Computed properties of Ti3Cu2In3 (P-62m)

The starting structure is a calculated one from the Alexandria database (agm002190737).

Method
PBEsol: plane-wave DFT (VASP), gave the structure
HSE06: hybrid DFT (our DFT code), relaxed for itself
SevenNet-l3i5: machine-learned potential, relaxed for itself

Computing times, on virtual CPUs of a shared AMD EPYC server
Method | k-points | One run
PBEsol (VASP) | 6×6×11 | not given
TM (VASP) | 6×6×11 | not given
r2SCAN (our DFT code) | 6×6×11 | 68 s on 1 CPU
HSE06 (our DFT code) | 5×5×9 | 1.8 min on 8 CPUs
SevenNet-l3i5 | n/a | under 1 s on 1 CPU
One run is the wall time to compute the 8-atom cell from scratch, at fixed geometry with those k-points, plus any analysis of its bands, orbitals and charges, which differs between methods.

A machine-learned potential finds that this structure, once disturbed, distorts and gains at least 9 meV per atom. HSE06 tends to make a metal's bands too wide and its moments too large, so a GGA is often nearer to measurement. The density of states is a broadened average over interpolated bands, and can be 20% or more from the value at the Fermi level itself. The spins were started parallel, and another order may lie lower.

Properties
Property | Method and value
Formation energy (eV/atom) | PBEsol gives −0.167, SevenNet-l3i5 gives −0.148
Spin moment per atom (μB) | PBEsol gives 0.03, HSE06 gives 0.12
Volume per atom (Å³) | PBEsol gives 16.85, SevenNet-l3i5 gives 17.82
Bulk modulus (GPa) | SevenNet-l3i5 gives 92
Density of states at E_F (states/eV per atom) | PBEsol gives 0.91, HSE06 gives 0.37
Highest phonon at Γ (cm⁻¹) | SevenNet-l3i5 gives 201

It has no band gap in PBEsol, and the states at the Fermi level are mainly Ti d. It has none in HSE06 either.

Stability
At 0 K, PBEsol in our DFT code finds no imaginary vibration at the zone centre, though SevenNet-l3i5 finds it unstable, with imaginary vibration in a supercell of 32 atoms (down to 81i cm⁻¹).

Structure
The crystal is hexagonal (P-62m). Its primitive cell in fractional coordinates:
a, b, c = 7.133, 7.133, 3.059 Å; α, β, γ = 90°, 90°, 120°
Ti 0 0.5908 0
Ti 0.5908 0 0
Ti 0.4092 0.4092 0
Cu 0.6667 0.3333 0.5
Cu 0.3333 0.6667 0.5
In 0 0.2425 0.5
In 0.2425 0 0.5
In 0.7575 0.7575 0.5